Computed properties of GeSiO2S2 (C2)

The starting structure is that of SiO2 (P4_12_12), with half of the Si replaced by Ge and half of the O replaced by S in one ordered arrangement.

Method
PBEsol: plane-wave DFT (VASP), gave the structure
HSE06@PBE: hybrid DFT (GPAW), at the PBEsol geometry
SevenNet-l3i5: machine-learned potential, relaxed for itself

Computing times, on virtual CPUs of a shared server
Method | k-points | One run
PBEsol (VASP) | 5×5×3 | not given
HSE06@PBE (GPAW) | 3×3×2 | 76 s on 4 CPUs
SevenNet-l3i5 | n/a | under 1 s on 1 CPU
One run is the wall time to compute the 12-atom cell from scratch, at fixed geometry with those k-points, plus any analysis of its bands, orbitals and charges, which differs between methods.

The HSE06@PBE k-mesh misses a band edge, which was reached by a step of 0.18 eV along the PBEsol bands. The formation energy's elemental references include the S8 molecule.

Structure
The crystal is monoclinic (C2). Its primitive cell in extended XYZ format, in Å:
12
Lattice="3.9784 3.833 -0.001 -3.9784 3.833 -0.001 0 0.0701 7.35" pbc="T T T"
O 1.235 1.333 3.057
O 1.235 6.403 4.291
O -0.696 3.12 2.49
O -0.696 4.616 4.858
Si 0.022 6.009 5.328
Si 0.022 1.727 2.02
S 2.755 3.895 5.35
S 0.652 1.927 0.006
S 2.755 3.841 1.999
S 0.652 5.81 7.342
Ge -1.744 3.868 3.674
Ge 1.763 3.833 -0.001

Properties
Property | PBEsol | HSE06@PBE | SevenNet-l3i5
Band gap (eV) | 2.39 | 3.57 | n/a
Formation energy (eV/atom) | −1.345 | n/a | −1.282
Volume per atom (Å³) | 18.68 | n/a | 19.64
Bulk modulus (GPa) | 32 | n/a | 30
Shear modulus (GPa) | 21 | n/a | 22
Highest TO phonon at Γ (cm⁻¹) | 1025 | n/a | 992

In PBEsol the gap is direct; the valence edge is mainly S p; the conduction edge is mainly Ge s and S p.

Stability
At 0 K, PBEsol finds no imaginary vibration at the zone centre.